Crystal record: In4GaNAs4 (I-4m2)

This crystal was derived from In4GaPAs4 (I-4m2; itself made from InAs by substitution) by replacing P by N.

How was it computed?
PBEsol: plane-wave DFT (VASP), gave the structure
PET-OMAD-S: machine-learned potential, relaxed for itself

Computing times, on virtual CPUs of a shared server
Method | k-points | One run
PBEsol (VASP) | 6×6×6 | 5.3 min on 1 CPU
PET-OMAD-S | n/a | under 1 s on 1 CPU
One run is the wall time to compute the 10-atom cell from scratch, at fixed geometry with those k-points, plus any analysis of its bands, orbitals and charges, which differs between methods.

Where are the atoms?
The crystal is tetragonal, I-4m2 (No. 119), with a = 4.102 Å, c = 28.639 Å. Its sites are N 2b (0, 0, 1/2); Ga 2c (0, 1/2, 1/4); As 4e (0, 0, 0.0905), 4e (0, 0, 0.2979); In 4f (0, 1/2, 0.0350), 4f (1/2, 0, 0.1458). Ga has 4 As at 2.47 Å.

What does the calculation predict?
Property | PBEsol | PET-OMAD-S
Formation energy (eV/atom) | −0.078 | −0.083
Volume per atom (Å³) | 24.09 | 24.12
Bulk modulus (GPa) | n/a | 66

It has no band gap in PBEsol. The tight-binding model GFN1-xTB has no result, as it failed a test of convergence.

What is known of its stability?
At 0 K, PET-OMAD-S finds no imaginary vibration in a supercell of 40 atoms.